Relaxed structures: InGaP2

In InGaP2, every P atom was replaced by N or Sb. Each began in the structure of InGaP2, and the atoms and the lattice relaxed within its symmetry.

InGaP2 (R3m), relaxed in TM (VASP):
{"group": "R3m", "cell": {"a": 3.995, "c": 39.416}, "sites": [["Ga", "3a", 0, 0, 0.2525], ["Ga", "3a", 0, 0, 0.9976], ["In", "3a", 0, 0, 0.5021], ["In", "3a", 0, 0, 0.7468], ["P", "3a", 0, 0, 0.193], ["P", "3a", 0, 0, 0.4379], ["P", "3a", 0, 0, 0.6824], ["P", "3a", 0, 0, 0.9376]]}

InGaP2 (R3m), relaxed in optB88-vdW (SIESTA):
{"group": "R3m", "cell": {"a": 4.081, "c": 40.15}, "sites": [["Ga", "3a", 0, 0, 0.0025], ["Ga", "3a", 0, 0, 0.7477], ["In", "3a", 0, 0, 0.2527], ["In", "3a", 0, 0, 0.4979], ["P", "3a", 0, 0, 0.0625], ["P", "3a", 0, 0, 0.3172], ["P", "3a", 0, 0, 0.5621], ["P", "3a", 0, 0, 0.8074]]}

InGaN2 (R3m), relaxed in optB88-vdW (SIESTA):
{"group": "R3m", "cell": {"a": 3.411, "c": 33.692}, "sites": [["Ga", "3a", 0, 0, 0.2527], ["Ga", "3a", 0, 0, 0.9961], ["In", "3a", 0, 0, 0.5031], ["In", "3a", 0, 0, 0.7464], ["N", "3a", 0, 0, 0.1947], ["N", "3a", 0, 0, 0.4385], ["N", "3a", 0, 0, 0.6809], ["N", "3a", 0, 0, 0.9375]]}

InGaSb2 (R3m), relaxed in optB88-vdW (SIESTA):
{"group": "R3m", "cell": {"a": 4.565, "c": 44.809}, "sites": [["Ga", "3a", 0, 0, 0.0019], ["Ga", "3a", 0, 0, 0.7478], ["In", "3a", 0, 0, 0.2524], ["In", "3a", 0, 0, 0.4983], ["Sb", "3a", 0, 0, 0.0625], ["Sb", "3a", 0, 0, 0.3165], ["Sb", "3a", 0, 0, 0.5623], ["Sb", "3a", 0, 0, 0.8083]]}
